Crystal record: AgZrZnSn (Pmmm)

This crystal was modelled from MgZrZnSn (Pmmm) by replacing Mg by Ag.

The DFT code relaxed the cell in r2SCAN, with the DFT code's soft PAW datasets, plane waves to 500 eV, Gaussian smearing of 0.1 eV. A copy was also relaxed with PBEsol.

Computing times, on virtual CPUs of a shared Intel Xeon server
Method | k-points | One run
r2SCAN | 9×9×8 | 91 s on 1 CPU
PBEsol | 9×9×8 | 50 s on 1 CPU
r2SCAN+D3(BJ)-ATM | 9×9×8 | 47 s on 1 CPU
HSE06 | 7×7×7 | 1.7 min on 2 CPUs
HSEsol | 7×7×7 | 97 s on 2 CPUs
One run is the wall time to compute the 4-atom cell from scratch, at fixed geometry with those k-points, plus any analysis of its bands, orbitals and charges, which differs between methods.

The plasma energy is the unscreened one, from the bands' slopes on the Fermi surface, which was sampled on a fine grid of its own, and not on the k-mesh. It is not the plasmon's energy, which is shifted by transitions between bands. Among metals that have been measured, Drude fits to optical data mostly come within 10% of such values for simple and noble metals. They are up to about 40% lower for transition metals and their compounds, and lower still for strongly correlated ones. The mean over directions is a root mean square. The resistivity is only the part that phonons cause in a perfect, ordered crystal, by the Boltzmann equation with harmonic phonons and no thermal expansion. In tests, half of 74 compounds measured 1.1 to 2 times r2SCAN's value, or 1.2 to 2.1 times PBEsol's, in part from their defects. A quarter measured more, carbides often several times as much, and a few about a third less than was computed. The mean over directions is the inverse of the mean conductivity, and is near a polycrystal's value.

Orthorhombic, Pmmm (No. 47), with a = 4.119 Å, b = 4.224 Å, c = 4.384 Å
Ag 1a (0, 0, 0)
Zn 1f (1/2, 1/2, 0)
Zr 1g (0, 1/2, 1/2)
Sn 1d (1/2, 0, 1/2)

Method | Formation energy (eV/atom) | Volume per atom (Å³) | Resistivity from phonons at 300 K (mean over directions), in μΩ cm | Drude plasma energy (mean over directions), in eV
r2SCAN | −0.289 | 19.07 | 15.8 | 4.79
PBEsol | −0.337 | 18.55 | 15.3 | 4.74

It has no band gap in r2SCAN. It has none in HSE06 or HSEsol either.

At 0 K, r2SCAN finds no imaginary vibration in a supercell of 108 atoms, though the machine-learned potential PET-MAD-S 1.6 finds a vibration that is very soft or unstable.